Crystal record: MnPO4 (Pnma)

The starting structure is Materials Project mp-777460.

Method
VASP relaxed the atoms and the lattice in PBE+U, with PBE PAW potentials (O, P, Mn_pv), a 520 eV cutoff, Gaussian smearing of 0.05 eV, U = 3.9 eV on Mn d and 3×4×5 k-points along the computed cell's own vectors. r2SCAN was run once at that geometry, with no U, from the same starting spins. The spins are collinear and spin–orbit coupling is left out, so no moment has an orbital part. An atom's moment is the part within a sphere round it, so the atoms' moments needn't add up to the cell's. In a test, such moments on V to Ni lay typically 0.2 to 0.4 μB from measured ordered moments. In a test, a search of spin orders like the one below ended with antiparallel spins for three in four known antiferromagnets, and with parallel ones for seven in eight ferromagnets.

Computing times, on virtual CPUs of a shared Intel Xeon server
Method | k-points | Work | Runs | Total CPU time
PBE+U (VASP) | 3×4×5 | 1 cell of 24 atoms, relaxed | 4 | 76 min
r2SCAN (VASP) | 3×4×5 | 1 cell of 24 atoms, fixed geometry | 1 | 46 min
A total includes any relaxation, mostly from another method's geometry, and further runs for band edges, spin states, other properties or references, whose cells and meshes can differ.

A machine-learned potential finds that the relaxed structure, once disturbed, distorts and gains about 8 meV per atom or more. The PBE+U formation energy is against the pure elements, each relaxed by the same method but with no U on Mn. It includes the fitted corrections of Wang et al. (2021) that the Materials Project uses: −0.687 eV for each O and −1.668 eV for each Mn. In a test on known compounds, such values lay typically 0.05 eV per atom from measured enthalpies, and over 0.18 in one case of ten. It doesn't show whether the crystal is stable against other compounds.

Results
Property | Method and value
Net spin moment of the 24-atom cell | PBE+U gives 16.00 μB, r2SCAN gives 16.00 μB
Formation energy | PBE+U gives −2.450 eV/atom
Volume | PBE+U gives 11.51 Å³ per atom

In PBE+U the state given has parallel spins, and a gap at the computed k-points. Its spins started with sizes of 5 μB on Mn. The crystal was first relaxed from a start with parallel spins, and two other patterns of signs were then tried at that geometry. The first state is the one given. The nearest other had antiparallel spins that cancel, and lay 7 meV per atom of Mn above it. So small a difference leaves the true order open. The relaxation kept the symmetry of the atoms and their starting spins. Any distortions of under 0.02 Å were then averaged out.

Structure
The crystal is orthorhombic, Pnma (No. 62), with a = 8.612 Å, b = 6.661 Å, c = 4.817 Å. These and the sites are of the conventional cell, and the computed one has 24 atoms.

Element | Site | Position | Spin moment in PBE+U (μB) | Spin moment in r2SCAN (μB)
O | 8d | 0.1247, 0.0567, 0.8126 | −0.02 | 0.00
O | 4c | 0.1231, 1/4, 0.2637 | 0.03 | 0.05
O | 4c | 0.1373, 3/4, 0.4323 | −0.03 | −0.01
P | 4c | 0.1780, 1/4, 0.9604 | 0.02 | 0.02
Mn | 4b | 0, 0, 1/2 | 3.90 | 3.78